Crystal record: ScZrTe (P4/nmm)

The starting structure is a calculated one from the Alexandria database (agm005665010).

Method
r2SCAN: meta-GGA DFT, gave the structure
PBEsol: plane-wave DFT, relaxed for itself

Computing times, on virtual CPUs of a shared Intel Xeon server
Method | k-points | One run
r2SCAN | 9×9×5 | 47 s on 1 CPU
PBEsol | 9×9×5 | 27 s on 1 CPU
r2SCAN+SOC | 9×9×5 | 2.1 min on 2 CPUs
HSE06 | 7×7×4 | 54 s on 4 CPUs
One run is the wall time to compute the 6-atom cell from scratch, at fixed geometry with those k-points, plus any analysis of its bands, orbitals and charges, which differs between methods.

The plasma energy is the unscreened one, from the bands' slopes on the Fermi surface, which was sampled on a fine grid of its own, and not on the k-mesh. It is not the plasmon's energy, which is shifted by transitions between bands. Among metals that have been measured, Drude fits to optical data mostly come within 10% of such values for simple and noble metals. They are up to about 40% lower for transition metals and their compounds, and lower still for strongly correlated ones. The mean over directions is a root mean square, and can be far from the value in any one direction: here the values in the basal plane and along c differ by a factor of up to 1.6. The product ρλ of resistivity and mean free path follows from the Fermi surface alone, which was sampled on a fine grid of its own, and not on the k-mesh. It assumes one mean free path λ for all electrons, and gives neither ρ nor λ by itself. The smaller it is, the less resistivity a thin film's or wire's surfaces add. As a guide to real films it is rough: among metals that have been measured, fits to resistivity against thickness match it for some, and are larger for most, at times tenfold. The mean over directions is a harmonic one, and can be far from the value in any one direction: here the values in the basal plane and along c differ by a factor of up to 1.8.

Properties
Formation energy (eV/atom): r2SCAN gives −0.844, PBEsol gives −0.816
Volume per atom (Å³): r2SCAN gives 22.78, PBEsol gives 21.96
Drude plasma energy (mean over directions), in eV: r2SCAN gives 3.80, PBEsol gives 3.72
Resistivity times mean free path, ρλ (mean over directions), in 10⁻¹⁶ Ω m²: r2SCAN gives 16.4, PBEsol gives 16.2

It has no band gap in r2SCAN, and the states at the Fermi level are mainly Zr d and Sc d. It has none in HSE06 either.

Stability
At 0 K, the machine-learned potential MACE-MPA-0 finds almost no stiffness against one strain.

Structure
The crystal is tetragonal (P4/nmm). Its primitive cell in POSCAR format:
ScZrTe
1.0
4.12 0 0
0 4.12 0
0 0 8.0503
Sc Zr Te
2 2 2
Direct
0.5 0 0.3621
0 0.5 0.6379
0 0 0
0.5 0.5 0
0.5 0 0.7242
0 0.5 0.2758